Relaxed structures: V2OF4

One point defect at a time was put into V2OF4: O vacancy; F vacancy (3-fold site); O interstitial. The perfect cell has 28 atoms. Its lattice was held, and the atoms relaxed.

V2OF4 (P-1), spin-polarized, relaxed in r2SCAN+D3(BJ):
{"group": "P-1", "cell": {"a": 4.797, "b": 5.501, "c": 6.737, "alpha": 103.51, "beta": 110.86, "gamma": 90.0}, "sites": [["F", "2i", 0.116, 0.6316, 0.4042], ["F", "2i", 0.2882, 0.1315, 0.4041], ["F", "2i", 0.2964, 0.051, 0.7733], ["F", "2i", 0.4767, 0.551, 0.7732], ["O", "2i", 0.1397, 0.7499, 0], ["V", "2i", 0.1074, 0.7192, 0.7287], ["V", "2i", 0.3789, 0.7808, 0.2713]]}

A neutral O vacancy in V2OF4 (P-1), 28-atom cell, spin-polarized, relaxed in HSE06:
27
Lattice="6.2929 -2.4239 0.0173 -1.3408 4.8477 5.4144 -1.3408 -4.8477 5.4144" pbc="T T T"
V 1.288 -1.219 1.498
O -0.364 -0.572 1.498
F 3.21 -2.104 2.014
F 4.288 0.303 2.939
F 4.148 -4.421 3.035
F 1.699 -0.373 3.306
V 3.421 -1.22 3.939
V 0.661 -3.682 4.237
V 0.861 1.274 4.192
F 2.528 -2.877 4.793
F 2.643 2.094 4.782
F 0.136 -2.014 5.116
F -0.036 2.751 5.186
F 3.506 -5.263 5.69
F 3.488 -0.351 5.736
F 1.018 -4.527 6.103
F 1.054 0.354 6.105
V 2.985 -3.648 6.636
O 4.641 -3 6.636
V 2.951 1.242 6.662
V -0.001 -1.172 6.898
F 1.936 -2.066 7.465
F -0.543 -2.765 7.79
F -0.555 2.013 7.888
F 0.346 -0.388 8.816
V 2.305 -1.221 9.331
O -2.344 0.611 9.478

A neutral O vacancy in V2OF4 (P-1), 28-atom cell, spin-polarized, relaxed in PBEsol (doubtful: it relaxed to a cell whose proportions differ from the given one's by over 8%):
27
Lattice="6.2801 -2.4134 0.0129 -1.3418 4.8269 5.3346 -1.3418 -4.8269 5.3346" pbc="T T T"
O -0.347 -0.69 1.396
V 1.323 -1.191 1.535
F 3.28 -2.01 1.972
F 4.079 -4.396 2.927
F 4.235 0.376 2.898
F 1.636 -0.368 3.345
V 3.571 -1.189 3.83
V 0.675 -3.649 4.193
V 0.673 1.226 4.174
F 2.604 -2.822 4.655
F 2.635 2.018 4.657
F 0.177 -1.983 5.08
F 0.019 2.773 5.128
F 3.441 -5.247 5.579
F 3.513 -0.416 5.612
F 1.003 -4.435 6.045
F 1.004 0.382 6.012
V 2.954 -3.6 6.489
V 2.94 1.223 6.499
O 4.617 -3.083 6.619
V -0.015 -1.191 6.842
F 1.908 -2.039 7.329
F -0.618 -2.817 7.736
F -0.483 1.978 7.774
F 0.315 -0.439 8.713
V 2.277 -1.231 9.165
O -2.338 0.716 9.332

A neutral O vacancy in V2OF4 (P-1), 28-atom cell, spin-polarized, relaxed in r2SCAN:
27
Lattice="6.3049 -2.412 0.0001 -1.358 4.8239 5.3556 -1.358 -4.8239 5.3556" pbc="T T T"
O -0.347 -0.662 1.424
V 1.317 -1.206 1.477
F 3.248 -2.022 1.971
F 4.253 0.37 2.948
F 4.117 -4.361 3.008
F 1.716 -0.389 3.283
V 3.461 -1.209 3.906
V 0.82 1.259 4.114
V 0.649 -3.666 4.188
F 2.533 -2.864 4.703
F 2.63 2.014 4.703
F 0.142 -1.956 5.037
F 0.006 2.798 5.076
F 3.454 -5.258 5.629
F 3.516 -0.431 5.71
F 1.042 0.397 6.033
F 1.002 -4.444 6.052
V 2.953 -3.609 6.552
O 4.613 -3.048 6.609
V 2.932 1.232 6.577
V -0.023 -1.159 6.819
F 1.881 -2.032 7.362
F -0.624 -2.812 7.665
F -0.525 1.962 7.778
F 0.312 -0.441 8.732
V 2.26 -1.227 9.217
O 3.924 -1.73 9.369

A neutral O vacancy in V2OF4 (P-1), 28-atom cell, spin-polarized, relaxed in r2SCAN+D3(BJ):
27
Lattice="6.2954 -2.3985 -0.0112 -1.3656 4.797 5.3291 -1.3656 -4.797 5.3291" pbc="T T T"
O -0.349 -0.646 1.425
V 1.313 -1.197 1.465
F 3.241 -2.005 1.955
F 4.26 0.378 2.942
F 4.108 -4.328 3.003
F 1.723 -0.39 3.27
V 3.472 -1.205 3.891
V 0.792 1.242 4.079
V 0.639 -3.648 4.156
F 2.517 -2.847 4.668
F 2.606 1.995 4.668
F 0.124 -1.933 4.986
F -0.016 2.788 5.034
F 3.443 -5.24 5.61
F 3.506 -0.436 5.695
F 0.995 -4.416 6.022
F 1.031 0.397 5.999
V 2.937 -3.586 6.516
V 2.916 1.228 6.543
O 4.595 -3.016 6.556
V -0.036 -1.151 6.772
F 1.859 -2.02 7.313
F -0.643 -2.805 7.604
F -0.542 1.939 7.718
F 0.295 -0.445 8.688
V 2.236 -1.225 9.168
O 3.899 -1.73 9.313

A neutral F vacancy (3-fold site) in V2OF4 (P-1), 28-atom cell, spin-polarized, relaxed in HSE06:
27
Lattice="6.2929 -2.4239 0.0173 -1.3408 4.8477 5.4144 -1.3408 -4.8477 5.4144" pbc="T T T"
O -0.347 -0.611 1.406
V 1.257 -1.257 1.534
F 3.272 -2.025 2.015
F 4.118 0.43 2.91
F 1.709 -0.412 3.332
V 3.665 -1.208 3.861
O -0.976 0.661 4.045
V 0.534 -3.714 4.165
V 0.698 1.172 4.21
F 2.671 -2.707 4.723
F 2.548 1.931 4.782
F 0.212 -2.08 5.191
F 0.216 2.825 5.223
F 3.59 -0.374 5.648
F 3.029 -5.112 5.715
F 1.043 0.346 6.081
V 3.046 -3.461 6.604
V 2.949 1.212 6.61
O -1.588 -0.602 6.781
V 0.064 -1.209 6.925
F 1.945 -2.039 7.395
F -0.439 -2.863 7.852
F -0.471 1.971 7.871
F 2.797 0.368 8.3
F 0.277 -0.384 8.784
V 2.147 -1.218 9.375
O -2.341 0.557 9.761

A neutral F vacancy (3-fold site) in V2OF4 (P-1), 28-atom cell, spin-polarized, relaxed in PBEsol (doubtful: it relaxed to a cell whose proportions differ from the given one's by over 8%):
27
Lattice="6.2801 -2.4134 0.0129 -1.3418 4.8269 5.3346 -1.3418 -4.8269 5.3346" pbc="T T T"
O 5.926 -3.141 1.337
V 1.302 -1.213 1.496
F 3.264 -1.992 1.957
F 4.097 -4.401 2.932
F 4.032 0.454 2.882
F 1.651 -0.425 3.347
V 3.593 -1.212 3.803
O 5.267 -1.664 3.978
V 0.668 -3.676 4.224
V 0.664 1.184 4.16
F 2.61 -2.816 4.649
F 2.588 1.996 4.645
F 0.212 -2.006 5.119
F 0.185 2.849 5.068
F 3.297 -5.225 5.602
F 3.412 -0.43 5.571
F 0.989 0.417 6.023
V 2.97 -3.536 6.492
V 2.914 1.221 6.495
O -1.64 -0.72 6.679
V 0.031 -1.191 6.86
F 1.967 -1.975 7.322
F -0.438 -2.884 7.72
F -0.449 1.965 7.796
F 0.329 -0.431 8.72
V 2.265 -1.221 9.197
O -2.352 0.701 9.442

A neutral F vacancy (3-fold site) in V2OF4 (P-1), 28-atom cell, spin-polarized, relaxed in r2SCAN:
27
Lattice="6.3049 -2.412 0.0001 -1.358 4.8239 5.3556 -1.358 -4.8239 5.3556" pbc="T T T"
O 5.948 -3.11 1.336
V 1.299 -1.2 1.493
F 3.258 -1.983 1.956
F 4.123 -4.402 2.937
F 4.065 0.452 2.891
F 1.672 -0.425 3.36
V 3.606 -1.225 3.821
O 5.28 -1.701 3.978
V 0.645 -3.681 4.215
V 0.653 1.17 4.165
F 2.596 -2.818 4.667
F 2.562 1.987 4.654
F 0.183 -2.003 5.115
F 0.149 2.836 5.082
F 3.309 -5.215 5.638
F 3.437 -0.426 5.592
F 1.001 0.417 6.041
V 2.99 -3.518 6.524
V 2.914 1.234 6.521
O -1.655 -0.677 6.697
V 0.022 -1.18 6.871
F 1.941 -1.979 7.332
F -0.47 -2.879 7.739
F -0.464 1.965 7.813
F 0.322 -0.43 8.749
V 2.242 -1.23 9.234
O -2.373 0.668 9.484

A neutral F vacancy (3-fold site) in V2OF4 (P-1), 28-atom cell, spin-polarized, relaxed in r2SCAN+D3(BJ):
27
Lattice="6.2954 -2.3985 -0.0112 -1.3656 4.797 5.3291 -1.3656 -4.797 5.3291" pbc="T T T"
O 5.937 -3.077 1.319
V 1.299 -1.181 1.472
F 3.247 -1.968 1.934
F 4.12 -4.369 2.93
F 4.07 0.454 2.889
F 1.672 -0.421 3.341
V 3.594 -1.223 3.801
O 5.266 -1.708 3.954
V 0.643 1.16 4.135
V 0.638 -3.663 4.19
F 2.577 -2.807 4.633
F 2.547 1.97 4.619
F 0.136 2.832 5.035
F 0.162 -1.98 5.068
F 3.306 -5.199 5.618
F 3.43 -0.434 5.575
F 0.993 0.419 6.012
V 2.969 -3.502 6.489
V 2.902 1.229 6.486
O -1.671 -0.66 6.665
V 0.004 -1.171 6.826
F 1.915 -1.97 7.285
F -0.498 -2.872 7.679
F -0.484 1.955 7.759
F 0.311 -0.431 8.703
V 2.224 -1.228 9.184
O -2.386 0.65 9.436

A neutral O interstitial in V2OF4 (P-1), 28-atom cell, spin-polarized, relaxed in HSE06:
29
Lattice="6.2929 -2.4239 0.0173 -1.3408 4.8477 5.4144 -1.3408 -4.8477 5.4144" pbc="T T T"
O 5.983 -2.817 0.781
V 1.217 -1.309 1.685
F 3.462 -2.053 2.079
F -0.391 -1.439 2.718
F 4.08 0.295 3.053
F 1.703 -0.436 3.473
V 3.56 -1.285 4.035
V 0.54 -3.753 4.238
O 5.191 -1.846 4.251
V 0.586 1.049 4.406
F 2.471 -2.817 4.87
F 2.388 1.862 4.972
F -0.028 -2.238 5.284
F 0.036 2.655 5.409
F 3.364 -5.262 5.503
F 3.479 -0.345 5.831
F 0.811 0.046 6.107
F 0.903 -4.597 6.191
V 2.801 -3.735 6.686
V 3.247 1.354 6.667
O 4.462 -3.188 6.829
V -0.193 -1.348 7.023
F 1.767 -2.205 7.578
F -0.134 1.772 7.941
F -0.652 -2.943 8.03
O 2.365 0.306 8.178
F 0.096 -0.592 8.948
V 2.204 -0.995 9.114
O 3.806 -1.723 9.29

A neutral O interstitial in V2OF4 (P-1), 28-atom cell, spin-polarized, relaxed in PBEsol (doubtful: it relaxed to a cell whose proportions differ from the given one's by over 8%):
29
Lattice="6.2801 -2.4134 0.0129 -1.3418 4.8269 5.3346 -1.3418 -4.8269 5.3346" pbc="T T T"
O 5.917 -2.98 0.763
V 0.988 -1.211 1.607
F 3.473 -2.046 2.113
F -0.549 -1.369 2.791
F 4.078 0.369 2.996
F 1.656 -0.422 3.364
V 3.567 -1.253 3.929
V 0.597 -3.719 4.197
O 5.212 -1.678 4.173
V 0.628 1.134 4.299
F 2.541 -2.887 4.718
F 2.472 1.921 4.723
F 0.143 -2.118 5.189
F 0.183 2.688 5.37
F 3.368 -5.297 5.516
F 3.368 -0.484 5.704
F 0.895 -4.534 6.037
F 0.873 0.223 6.003
V 2.838 -3.717 6.541
O 4.508 -3.234 6.712
V 2.986 1.146 6.755
V -0.116 -1.289 6.913
F 1.771 -2.242 7.413
F -0.65 -2.922 7.84
F -0.231 1.844 7.823
O 2.285 0.13 8.064
F 0.049 -0.6 8.819
V 2.169 -1.237 9.12
O 3.875 -1.641 9.237

A neutral O interstitial in V2OF4 (P-1), 28-atom cell, spin-polarized, relaxed in r2SCAN:
29
Lattice="6.3049 -2.412 0.0001 -1.358 4.8239 5.3556 -1.358 -4.8239 5.3556" pbc="T T T"
O 5.971 -2.872 0.752
V 1.132 -1.281 1.65
F 3.427 -2.02 2.053
F -0.455 -1.43 2.749
F 4.106 0.357 3.041
F 1.688 -0.439 3.424
V 3.548 -1.276 3.959
V 0.567 -3.746 4.202
O 5.207 -1.777 4.173
V 0.577 1.068 4.323
F 2.466 -2.876 4.763
F 2.418 1.895 4.805
F 0.064 -2.172 5.22
F 0.048 2.679 5.308
F 3.389 -5.276 5.488
F 3.421 -0.437 5.773
F 0.843 0.143 6.038
F 0.894 -4.553 6.09
V 2.797 -3.714 6.596
V 3.148 1.276 6.635
O 4.488 -3.208 6.744
V -0.185 -1.302 6.938
F 1.74 -2.196 7.481
F -0.206 1.751 7.831
F -0.681 -2.944 7.879
O 2.291 0.271 8.114
F 0.061 -0.607 8.862
V 2.171 -1.084 9.069
O 3.867 -1.631 9.192

A neutral O interstitial in V2OF4 (P-1), 28-atom cell, spin-polarized, relaxed in r2SCAN+D3(BJ):
29
Lattice="6.2954 -2.3985 -0.0112 -1.3656 4.797 5.3291 -1.3656 -4.797 5.3291" pbc="T T T"
O 5.948 -2.856 0.741
V 1.124 -1.278 1.632
F 3.401 -2.004 2.029
F -0.458 -1.439 2.738
F 4.106 0.364 3.035
F 1.684 -0.436 3.4
V 3.537 -1.272 3.935
O 5.195 -1.779 4.136
V 0.556 -3.727 4.176
V 0.571 1.067 4.282
F 2.45 -2.862 4.729
F 2.412 1.9 4.754
F 0.054 -2.143 5.178
F 0.033 2.674 5.258
F 3.386 -5.252 5.482
F 3.413 -0.451 5.75
F 0.862 0.159 6.001
F 0.881 -4.524 6.059
V 2.786 -3.686 6.564
V 3.119 1.261 6.602
O 4.473 -3.167 6.697
V -0.191 -1.281 6.894
F 1.716 -2.182 7.433
F -0.706 -2.928 7.811
F -0.225 1.723 7.772
O 2.269 0.27 8.091
F 0.043 -0.613 8.824
V 2.146 -1.094 9.039
O 3.841 -1.638 9.143
